Computed properties of Ta8V8Fe5Co3 (P422)

Ta8V8Fe5Co3 was built from Ta2Co (I4/mcm) by making a 2 + 2 superlattice of Ta and Nb (001) planes, then replacing Nb by V, then replacing 62.5% of the Co by Fe in an ordered pattern.

Method
The geometry is from r2SCAN (our DFT code, 500 eV cutoff) under symmetry constraints. Values from the hybrid HSE06 (our DFT code), PBEsol (our DFT code) and the machine-learned potential MACE-MPA-0 follow a separate relaxation.

Computing times, on virtual CPUs of a shared Intel Xeon server
Method | k-points | One run
r2SCAN (our DFT code) | 5×5×3 | 3.8 min on 1 CPU
r2SCAN (VASP) | 5×5×3 | not given
PBEsol (our DFT code) | 5×5×3 | 2.2 min on 1 CPU
TM (VASP) | 5×5×3 | not given
r2SCAN+rVV10 (our DFT code) | 5×5×3 | 84 s on 2 CPUs
HSE06 (our DFT code) | 5×5×3 | 2.5 min on 12 CPUs
HSE12 (our DFT code) | 5×5×3 | 3.2 min on 16 CPUs
MACE-MPA-0 | n/a | under 1 s on 1 CPU
One run is the wall time to compute the 24-atom cell from scratch, at fixed geometry with those k-points, plus any analysis of its bands, orbitals and charges, which differs between methods.

The properties listed below are for a state with no moment on Co or Fe. HSE06 tends to make a metal's bands too wide and its moments too large, so a GGA is often nearer to measurement. The density of states is a broadened average over interpolated bands, and can be 20% or more from the value at the Fermi level itself.

Structure
data_Ta8V8Fe5Co3
_symmetry_space_group_name_H-M 'P422'
_symmetry_Int_Tables_number 89
_cell_length_a 5.845
_cell_length_b 5.845
_cell_length_c 9.86
_cell_angle_alpha 90
_cell_angle_beta 90
_cell_angle_gamma 90
loop_
_atom_site_label
_atom_site_fract_x
_atom_site_fract_y
_atom_site_fract_z
Fe1 0.5 0.5 0
Fe2 0.5 0.5 0.5
Fe3 0 0 0.2353
Co1 0 0 0
Fe4 0 0 0.5
Co2 0.5 0.5 0.237
V1 0.3434 0.1555 0.114
Ta1 0.168 0.3311 0.3647

Stability
At 0 K, MACE-MPA-0 finds no imaginary vibration at the zone centre. In r2SCAN it is unstable against its elements.

Properties
Property | r2SCAN | HSE06 | PBEsol | MACE-MPA-0
Formation energy (eV/atom) | 0.064 | 0.306 | −0.093 | −0.084
Volume per atom (Å³) | 14.04 | 13.92 | 13.81 | 14.13
Bulk modulus (GPa) | n/a | n/a | n/a | 173
Density of states within 0.4 eV of E_F (states/eV per atom) | 1.14 | 0.72 | 1.23 | n/a

It has no band gap in r2SCAN. It has none in HSE06 or HSE12 either.